Relaxed structures: Nb5Ni2

Hydrostatic pressure was applied to Nb5Ni2. The atoms and the lattice relaxed at each pressure.

Nb5Ni2 (I4/mmm), relaxed in r2SCAN+rVV10:
{"group": "I4/mmm", "cell": {"a": 3.216, "c": 21.369}, "sites": [["Nb", "2a", 0, 0, 0], ["Nb", "4e", 0, 0, 0.1593], ["Nb", "4e", 0, 0, 0.4225], ["Ni", "4e", 0, 0, 0.2809]]}

Nb5Ni2 (I4/mmm), at 4 GPa, relaxed in r2SCAN:
{"group": "I4/mmm", "cell": {"a": 3.203, "c": 21.286}, "sites": [["Nb", "2a", 0, 0, 0], ["Nb", "4e", 0, 0, 0.1592], ["Nb", "4e", 0, 0, 0.4225], ["Ni", "4e", 0, 0, 0.2809]]}

Nb5Ni2 (I4/mmm), at 4 GPa, relaxed in PBEsol:
{"group": "I4/mmm", "cell": {"a": 3.182, "c": 21.096}, "sites": [["Nb", "2a", 0, 0, 0], ["Nb", "4e", 0, 0, 0.1587], ["Nb", "4e", 0, 0, 0.4224], ["Ni", "4e", 0, 0, 0.2809]]}

Nb5Ni2 (I4/mmm), at 4 GPa, relaxed in r2SCAN+rVV10:
{"group": "I4/mmm", "cell": {"a": 3.194, "c": 21.232}, "sites": [["Nb", "2a", 0, 0, 0], ["Nb", "4e", 0, 0, 0.1592], ["Nb", "4e", 0, 0, 0.4224], ["Ni", "4e", 0, 0, 0.2808]]}

Nb5Ni2 (I4/mmm), at 4 GPa, relaxed in HSE06:
{"group": "I4/mmm", "cell": {"a": 3.183, "c": 21.391}, "sites": [["Nb", "2a", 0, 0, 0], ["Nb", "4e", 0, 0, 0.1597], ["Nb", "4e", 0, 0, 0.4228], ["Ni", "4e", 0, 0, 0.281]]}

Nb5Ni2 (I4/mmm), at 8 GPa, relaxed in r2SCAN:
{"group": "I4/mmm", "cell": {"a": 3.183, "c": 21.157}, "sites": [["Nb", "2a", 0, 0, 0], ["Nb", "4e", 0, 0, 0.1591], ["Nb", "4e", 0, 0, 0.4224], ["Ni", "4e", 0, 0, 0.2808]]}

Nb5Ni2 (I4/mmm), at 8 GPa, relaxed in PBEsol:
{"group": "I4/mmm", "cell": {"a": 3.162, "c": 20.969}, "sites": [["Nb", "2a", 0, 0, 0], ["Nb", "4e", 0, 0, 0.1586], ["Nb", "4e", 0, 0, 0.4224], ["Ni", "4e", 0, 0, 0.2808]]}

Nb5Ni2 (I4/mmm), at 8 GPa, relaxed in r2SCAN+rVV10:
{"group": "I4/mmm", "cell": {"a": 3.174, "c": 21.106}, "sites": [["Nb", "2a", 0, 0, 0], ["Nb", "4e", 0, 0, 0.1592], ["Nb", "4e", 0, 0, 0.4224], ["Ni", "4e", 0, 0, 0.2807]]}

Nb5Ni2 (I4/mmm), at 8 GPa, relaxed in HSE06:
{"group": "I4/mmm", "cell": {"a": 3.164, "c": 21.232}, "sites": [["Nb", "2a", 0, 0, 0], ["Nb", "4e", 0, 0, 0.1595], ["Nb", "4e", 0, 0, 0.4228], ["Ni", "4e", 0, 0, 0.2809]]}

Nb5Ni2 (I4/mmm), at 16 GPa, relaxed in r2SCAN:
{"group": "I4/mmm", "cell": {"a": 3.146, "c": 20.922}, "sites": [["Nb", "2a", 0, 0, 0], ["Nb", "4e", 0, 0, 0.1589], ["Nb", "4e", 0, 0, 0.4224], ["Ni", "4e", 0, 0, 0.2806]]}

Nb5Ni2 (I4/mmm), at 16 GPa, relaxed in PBEsol:
{"group": "I4/mmm", "cell": {"a": 3.127, "c": 20.738}, "sites": [["Nb", "2a", 0, 0, 0], ["Nb", "4e", 0, 0, 0.1584], ["Nb", "4e", 0, 0, 0.4224], ["Ni", "4e", 0, 0, 0.2807]]}

Nb5Ni2 (I4/mmm), at 16 GPa, relaxed in r2SCAN+rVV10:
{"group": "I4/mmm", "cell": {"a": 3.138, "c": 20.875}, "sites": [["Nb", "2a", 0, 0, 0], ["Nb", "4e", 0, 0, 0.159], ["Nb", "4e", 0, 0, 0.4224], ["Ni", "4e", 0, 0, 0.2805]]}

Nb5Ni2 (I4/mmm), at 16 GPa, relaxed in HSE06:
{"group": "I4/mmm", "cell": {"a": 3.131, "c": 20.951}, "sites": [["Nb", "2a", 0, 0, 0], ["Nb", "4e", 0, 0, 0.1592], ["Nb", "4e", 0, 0, 0.4229], ["Ni", "4e", 0, 0, 0.2808]]}
